Relaxed structures: MgPb3Se3Te

In MgPb3Se3Te, every Pb atom was replaced by Cd, Sn or Hg. Each began in the structure of MgPb3Se3Te, and the atoms and the lattice relaxed within its symmetry.

MgPb3Se3Te (Pmm2), unstable to distortion according to a learned potential, relaxed in PBEsol (VASP):
{"group": "Pmm2", "cell": {"a": 4.238, "b": 6.135, "c": 8.575}, "sites": [["Mg", "1d", 0.5, 0.5, 0.7696], ["Pb", "1a", 0, 0, 0.5008], ["Pb", "1a", 0, 0, 0.9921], ["Pb", "1d", 0.5, 0.5, 0.2423], ["Se", "1b", 0, 0.5, 0.973], ["Se", "1c", 0.5, 0, 0.2476], ["Se", "1c", 0.5, 0, 0.7499], ["Te", "1b", 0, 0.5, 0.5247]]}

MgPb3Se3Te (Pmm2), unstable to distortion according to a learned potential, relaxed in N12 (VASP):
{"group": "Pmm2", "cell": {"a": 4.246, "b": 6.162, "c": 8.632}, "sites": [["Mg", "1d", 0.5, 0.5, 0.7721], ["Pb", "1a", 0, 0, 0.5001], ["Pb", "1a", 0, 0, 0.9897], ["Pb", "1d", 0.5, 0.5, 0.2453], ["Se", "1b", 0, 0.5, 0.9691], ["Se", "1c", 0.5, 0, 0.248], ["Se", "1c", 0.5, 0, 0.7503], ["Te", "1b", 0, 0.5, 0.5256]]}

MgPb3Se3Te (Pmm2), unstable to distortion according to a learned potential, relaxed in SCAN (VASP):
{"group": "Pmm2", "cell": {"a": 4.263, "b": 6.175, "c": 8.662}, "sites": [["Mg", "1d", 0.5, 0.5, 0.7728], ["Pb", "1a", 0, 0, 0.4993], ["Pb", "1a", 0, 0, 0.9896], ["Pb", "1d", 0.5, 0.5, 0.2461], ["Se", "1b", 0, 0.5, 0.9687], ["Se", "1c", 0.5, 0, 0.249], ["Se", "1c", 0.5, 0, 0.751], ["Te", "1b", 0, 0.5, 0.5235]]}

MgCd3Se3Te (Pmm2), relaxed in PBEsol (VASP):
{"group": "Pmm2", "cell": {"a": 4.019, "b": 5.697, "c": 8.098}, "sites": [["Cd", "1a", 0, 0, 0.4975], ["Cd", "1a", 0, 0, 0.9968], ["Cd", "1d", 0.5, 0.5, 0.2364], ["Mg", "1d", 0.5, 0.5, 0.7726], ["Se", "1b", 0, 0.5, 0.9946], ["Se", "1c", 0.5, 0, 0.2425], ["Se", "1c", 0.5, 0, 0.7543], ["Te", "1b", 0, 0.5, 0.5053]]}

MgCd3Se3Te (Pmm2), relaxed in N12 (VASP):
{"group": "Pmm2", "cell": {"a": 4.02, "b": 5.704, "c": 8.122}, "sites": [["Cd", "1a", 0, 0, 0.4942], ["Cd", "1a", 0, 0, 0.9941], ["Cd", "1d", 0.5, 0.5, 0.2381], ["Mg", "1d", 0.5, 0.5, 0.775], ["Se", "1b", 0, 0.5, 0.9941], ["Se", "1c", 0.5, 0, 0.2415], ["Se", "1c", 0.5, 0, 0.7542], ["Te", "1b", 0, 0.5, 0.5088]]}

MgCd3Se3Te (Pmm2), relaxed in SCAN (VASP):
{"group": "Pmm2", "cell": {"a": 4.055, "b": 5.723, "c": 8.152}, "sites": [["Cd", "1a", 0, 0, 0.4963], ["Cd", "1a", 0, 0, 0.9956], ["Cd", "1d", 0.5, 0.5, 0.237], ["Mg", "1d", 0.5, 0.5, 0.7731], ["Se", "1b", 0, 0.5, 0.9933], ["Se", "1c", 0.5, 0, 0.2426], ["Se", "1c", 0.5, 0, 0.7555], ["Te", "1b", 0, 0.5, 0.5067]]}

MgSn3Se3Te (Pmm2), unstable to distortion according to a learned potential, relaxed in PBEsol (VASP):
{"group": "Pmm2", "cell": {"a": 4.178, "b": 6.005, "c": 8.389}, "sites": [["Mg", "1d", 0.5, 0.5, 0.7701], ["Se", "1b", 0, 0.5, 0.9785], ["Se", "1c", 0.5, 0, 0.2489], ["Se", "1c", 0.5, 0, 0.7499], ["Sn", "1a", 0, 0, 0.4998], ["Sn", "1a", 0, 0, 0.9923], ["Sn", "1d", 0.5, 0.5, 0.242], ["Te", "1b", 0, 0.5, 0.5186]]}

MgSn3Se3Te (Pmm2), unstable to distortion according to a learned potential, relaxed in N12 (VASP):
{"group": "Pmm2", "cell": {"a": 4.174, "b": 6.021, "c": 8.472}, "sites": [["Mg", "1d", 0.5, 0.5, 0.775], ["Se", "1b", 0, 0.5, 0.9758], ["Se", "1c", 0.5, 0, 0.2552], ["Se", "1c", 0.5, 0, 0.7537], ["Sn", "1a", 0, 0, 0.49], ["Sn", "1a", 0, 0, 0.9813], ["Sn", "1d", 0.5, 0.5, 0.248], ["Te", "1b", 0, 0.5, 0.521]]}

MgSn3Se3Te (Pmm2), unstable to distortion according to a learned potential, relaxed in SCAN (VASP):
{"group": "Pmm2", "cell": {"a": 4.186, "b": 6.067, "c": 8.611}, "sites": [["Mg", "1d", 0.5, 0.5, 0.7756], ["Se", "1b", 0, 0.5, 0.9719], ["Se", "1c", 0.5, 0, 0.262], ["Se", "1c", 0.5, 0, 0.7607], ["Sn", "1a", 0, 0, 0.4848], ["Sn", "1a", 0, 0, 0.9793], ["Sn", "1d", 0.5, 0.5, 0.2482], ["Te", "1b", 0, 0.5, 0.5175]]}

MgHg3Se3Te (Pmm2), unstable to distortion according to a learned potential, relaxed in PBEsol (VASP):
{"group": "Pmm2", "cell": {"a": 4.065, "b": 5.659, "c": 8.225}, "sites": [["Hg", "1a", 0, 0, 0.4933], ["Hg", "1a", 0, 0, 0.9943], ["Hg", "1d", 0.5, 0.5, 0.243], ["Mg", "1d", 0.5, 0.5, 0.7765], ["Se", "1b", 0, 0.5, 0.9894], ["Se", "1c", 0.5, 0, 0.2368], ["Se", "1c", 0.5, 0, 0.7537], ["Te", "1b", 0, 0.5, 0.513]]}

MgHg3Se3Te (Pmm2), unstable to distortion according to a learned potential, relaxed in N12 (VASP):
{"group": "Pmm2", "cell": {"a": 4.092, "b": 5.656, "c": 8.339}, "sites": [["Hg", "1a", 0, 0, 0.4908], ["Hg", "1a", 0, 0, 0.9915], ["Hg", "1d", 0.5, 0.5, 0.2461], ["Mg", "1d", 0.5, 0.5, 0.7795], ["Se", "1b", 0, 0.5, 0.9844], ["Se", "1c", 0.5, 0, 0.2345], ["Se", "1c", 0.5, 0, 0.7541], ["Te", "1b", 0, 0.5, 0.5191]]}

MgHg3Se3Te (Pmm2), unstable to distortion according to a learned potential, relaxed in SCAN (VASP):
{"group": "Pmm2", "cell": {"a": 4.107, "b": 5.633, "c": 8.341}, "sites": [["Hg", "1a", 0, 0, 0.494], ["Hg", "1a", 0, 0, 0.9942], ["Hg", "1d", 0.5, 0.5, 0.2476], ["Mg", "1d", 0.5, 0.5, 0.7782], ["Se", "1b", 0, 0.5, 0.9837], ["Se", "1c", 0.5, 0, 0.2338], ["Se", "1c", 0.5, 0, 0.7552], ["Te", "1b", 0, 0.5, 0.5134]]}

MgCd3Se3Te (Pmm2), held on the lattice of MgPb3Se3Te, relaxed in r2SCAN (VASP):
{"group": "Pmm2", "cell": {"a": 4.273, "b": 6.203, "c": 8.692}, "sites": [["Cd", "1a", 0, 0, 0.0245], ["Cd", "1a", 0, 0, 0.5483], ["Cd", "1d", 0.5, 0.5, 0.2438], ["Mg", "1d", 0.5, 0.5, 0.7867], ["Se", "1b", 0, 0.5, 0.9693], ["Se", "1c", 0.5, 0, 0.211], ["Se", "1c", 0.5, 0, 0.7401], ["Te", "1b", 0, 0.5, 0.4763]]}

MgCd3Se3Te (Pmm2), held on the lattice of MgPb3Se3Te, relaxed in PBEsol (VASP):
{"group": "Pmm2", "cell": {"a": 4.239, "b": 6.128, "c": 8.581}, "sites": [["Cd", "1a", 0, 0, 0.0228], ["Cd", "1a", 0, 0, 0.5442], ["Cd", "1d", 0.5, 0.5, 0.2361], ["Mg", "1d", 0.5, 0.5, 0.7792], ["Se", "1b", 0, 0.5, 0.977], ["Se", "1c", 0.5, 0, 0.2163], ["Se", "1c", 0.5, 0, 0.7441], ["Te", "1b", 0, 0.5, 0.4803]]}

MgCd3Se3Te (Pmm2), held on the lattice of MgPb3Se3Te, relaxed in N12 (VASP):
{"group": "Pmm2", "cell": {"a": 4.248, "b": 6.155, "c": 8.638}, "sites": [["Cd", "1a", 0, 0, 0.0264], ["Cd", "1a", 0, 0, 0.5539], ["Cd", "1d", 0.5, 0.5, 0.2474], ["Mg", "1d", 0.5, 0.5, 0.7879], ["Se", "1b", 0, 0.5, 0.9646], ["Se", "1c", 0.5, 0, 0.2069], ["Se", "1c", 0.5, 0, 0.7383], ["Te", "1b", 0, 0.5, 0.4745]]}

MgCd3Se3Te (Pmm2), held on the lattice of MgPb3Se3Te, relaxed in SCAN (VASP):
{"group": "Pmm2", "cell": {"a": 4.265, "b": 6.167, "c": 8.667}, "sites": [["Cd", "1a", 0, 0, 0.0239], ["Cd", "1a", 0, 0, 0.5464], ["Cd", "1d", 0.5, 0.5, 0.2436], ["Mg", "1d", 0.5, 0.5, 0.7889], ["Se", "1b", 0, 0.5, 0.9708], ["Se", "1c", 0.5, 0, 0.2111], ["Se", "1c", 0.5, 0, 0.7399], ["Te", "1b", 0, 0.5, 0.4754]]}
